Tetragonal LiBeSb from first principles

This crystal was modelled from LiBeP (P4/nmm) by replacing P by Sb.

How was it computed?
Structure relaxed by PBEsol in the program VASP. Also run on that structure: G0W0@PBE (ABINIT). Relaxed separately: the machine-learned potential PET-OMAD-S.

Computing times, on virtual CPUs of a shared Intel Xeon server
Method | k-points | One run
PBEsol (VASP) | 7×7×4 | not given
rSCAN (GPAW) | 7×7×4 | 91 s on 2 CPUs
PBE0@PBE (GPAW) | 4×4×3 | 43 s on 2 CPUs
G0W0@PBE (ABINIT) | 3×3×2 | not given
PET-OMAD-S | n/a | under 1 s on 1 CPU
One run is the wall time to compute the 6-atom cell from scratch, at fixed geometry with those k-points, plus any analysis of its bands, orbitals and charges, which differs between methods.

The G0W0@PBE k-mesh misses a band edge, which was reached by a step of 0.55 eV along the PBEsol bands. The thermal expansion is from quasi-harmonic theory to first order, for the perfect crystal. Against 85 measured crystals, PBEsol's mean coefficient was typically 8% off in insulators and 12% in metals, mostly too low, and one time in ten a quarter off or more. The phonons were computed in supercells, with k-meshes of their own. The learned potential's expansion is only a rough guide: typically 10% off PBEsol's, and at times a third or more.

Where are the atoms?
The crystal is tetragonal (P4/nmm). Its primitive cell in extended XYZ format, in Å:
6
Lattice="4.0277 0 0 0 4.0277 0 0 0 6.5001" pbc="T T T"
Li 2.014 0 2.126
Li 0 2.014 4.374
Be 2.014 2.014 0
Be 0 0 0
Sb 2.014 0 4.963
Sb 0 2.014 1.537

What does the calculation predict?
Method | Band gap (eV) | Formation energy (eV/atom) | Volume per atom (Å³) | Mean linear thermal expansion coefficient at 300 K (10⁻⁶/K)
PBEsol | 0.61 | −0.219 | 17.57 | 22.3
G0W0@PBE | 1.21 | n/a | n/a | n/a
PET-OMAD-S | n/a | −0.246 | 17.44 | 26.8

In PBEsol the gap is indirect; the valence edge is mainly Sb p. The hybrid PBE0@PBE in the program GPAW disagrees on the band gap, giving 1.72 eV.

What has been measured?
A sample of this composition has been made, with a cell that fits P63mc (quoted by Bennett et al., 2012).

What is known of its stability?
At 0 K, PBEsol finds no imaginary vibration at the zone centre.